Relaxed structures: Ti6In2N

In Ti6In2N, every Ti atom was replaced by V or Zr. Each began in the structure of Ti6In2N, and the atoms and the lattice relaxed within its symmetry.

Ti6In2N (Fm-3m), relaxed in WC (GPAW):
{"group": "Fm-3m", "cell": {"a": 8.279}, "sites": [["In", "8c", 0.25, 0.25, 0.25], ["N", "4a", 0, 0, 0], ["Ti", "24e", 0, 0, 0.2545]]}

Ti6In2N (Fm-3m), relaxed in r2SCAN-L (VASP):
{"group": "Fm-3m", "cell": {"a": 8.351}, "sites": [["In", "8c", 0.25, 0.25, 0.25], ["N", "4a", 0, 0, 0], ["Ti", "24e", 0, 0, 0.2549]]}

Ti6In2N (Fm-3m), relaxed in HSE06 (our DFT code):
{"group": "Fm-3m", "cell": {"a": 8.308}, "sites": [["In", "8c", 0.25, 0.25, 0.25], ["N", "4a", 0, 0, 0], ["Ti", "24e", 0, 0, 0.2558]]}

Ti6In2N (Fm-3m), relaxed in HISS (our DFT code):
{"group": "Fm-3m", "cell": {"a": 8.281}, "sites": [["In", "8c", 0.25, 0.25, 0.25], ["N", "4a", 0, 0, 0], ["Ti", "24e", 0, 0, 0.2564]]}

Ti6In2N (Fm-3m), relaxed in rev-vdW-DF2 (CP2K):
{"group": "Fm-3m", "cell": {"a": 8.337}, "sites": [["In", "8c", 0.25, 0.25, 0.25], ["N", "4a", 0, 0, 0], ["Ti", "24e", 0, 0, 0.2548]]}

V6In2N (Fm-3m), unstable to distortion according to a learned potential, relaxed in WC (GPAW):
{"group": "Fm-3m", "cell": {"a": 7.877}, "sites": [["In", "8c", 0.25, 0.25, 0.25], ["N", "4a", 0, 0, 0], ["V", "24e", 0, 0, 0.2596]]}

V6In2N (Fm-3m), unstable to distortion according to a learned potential, relaxed in r2SCAN (our DFT code):
{"group": "Fm-3m", "cell": {"a": 7.909}, "sites": [["In", "8c", 0.25, 0.25, 0.25], ["N", "4a", 0, 0, 0], ["V", "24e", 0, 0, 0.26]]}

V6In2N (Fm-3m), unstable to distortion according to a learned potential, relaxed in r2SCAN-L (VASP):
{"group": "Fm-3m", "cell": {"a": 7.937}, "sites": [["In", "8c", 0.25, 0.25, 0.25], ["N", "4a", 0, 0, 0], ["V", "24e", 0, 0, 0.26]]}

V6In2N (Fm-3m), unstable to distortion according to a learned potential, relaxed in HSE06 (our DFT code):
{"group": "Fm-3m", "cell": {"a": 7.863}, "sites": [["In", "8c", 0.25, 0.25, 0.25], ["N", "4a", 0, 0, 0], ["V", "24e", 0, 0, 0.2606]]}

V6In2N (Fm-3m), unstable to distortion according to a learned potential, relaxed in HISS (our DFT code):
{"group": "Fm-3m", "cell": {"a": 7.828}, "sites": [["In", "8c", 0.25, 0.25, 0.25], ["N", "4a", 0, 0, 0], ["V", "24e", 0, 0, 0.2612]]}

Zr6In2N (Fm-3m), relaxed in WC (GPAW):
{"group": "Fm-3m", "cell": {"a": 8.912}, "sites": [["In", "8c", 0.25, 0.25, 0.25], ["N", "4a", 0, 0, 0], ["Zr", "24e", 0, 0, 0.2521]]}

Zr6In2N (Fm-3m), relaxed in r2SCAN-L (VASP):
{"group": "Fm-3m", "cell": {"a": 9.014}, "sites": [["In", "8c", 0.25, 0.25, 0.25], ["N", "4a", 0, 0, 0], ["Zr", "24e", 0, 0, 0.2527]]}

Zr6In2N (Fm-3m), relaxed in HISS (our DFT code):
{"group": "Fm-3m", "cell": {"a": 8.983}, "sites": [["In", "8c", 0.25, 0.25, 0.25], ["N", "4a", 0, 0, 0], ["Zr", "24e", 0, 0, 0.2526]]}

Zr6In2N (Fm-3m), relaxed in rev-vdW-DF2 (CP2K):
{"group": "Fm-3m", "cell": {"a": 8.98}, "sites": [["In", "8c", 0.25, 0.25, 0.25], ["N", "4a", 0, 0, 0], ["Zr", "24e", 0, 0, 0.2527]]}

Zr6In2N (Fm-3m), held on the lattice of Ti6In2N, relaxed in PBEsol (our DFT code):
{"group": "Fm-3m", "cell": {"a": 8.269}, "sites": [["In", "8c", 0.25, 0.25, 0.25], ["N", "4a", 0, 0, 0], ["Zr", "24e", 0, 0, 0.2556]]}

Zr6In2N (Fm-3m), held on the lattice of Ti6In2N, relaxed in WC (GPAW):
{"group": "Fm-3m", "cell": {"a": 8.28}, "sites": [["In", "8c", 0.25, 0.25, 0.25], ["N", "4a", 0, 0, 0], ["Zr", "24e", 0, 0, 0.2554]]}

Zr6In2N (Fm-3m), held on the lattice of Ti6In2N, relaxed in r2SCAN (our DFT code):
{"group": "Fm-3m", "cell": {"a": 8.339}, "sites": [["In", "8c", 0.25, 0.25, 0.25], ["N", "4a", 0, 0, 0], ["Zr", "24e", 0, 0, 0.2557]]}

Zr6In2N (Fm-3m), held on the lattice of Ti6In2N, relaxed in r2SCAN-L (VASP):
{"group": "Fm-3m", "cell": {"a": 8.351}, "sites": [["In", "8c", 0.25, 0.25, 0.25], ["N", "4a", 0, 0, 0], ["Zr", "24e", 0, 0, 0.2557]]}

Zr6In2N (Fm-3m), held on the lattice of Ti6In2N, relaxed in HSE06 (our DFT code):
{"group": "Fm-3m", "cell": {"a": 8.309}, "sites": [["In", "8c", 0.25, 0.25, 0.25], ["N", "4a", 0, 0, 0], ["Zr", "24e", 0, 0, 0.2554]]}

Zr6In2N (Fm-3m), held on the lattice of Ti6In2N, relaxed in HISS (our DFT code):
{"group": "Fm-3m", "cell": {"a": 8.281}, "sites": [["In", "8c", 0.25, 0.25, 0.25], ["N", "4a", 0, 0, 0], ["Zr", "24e", 0, 0, 0.2554]]}
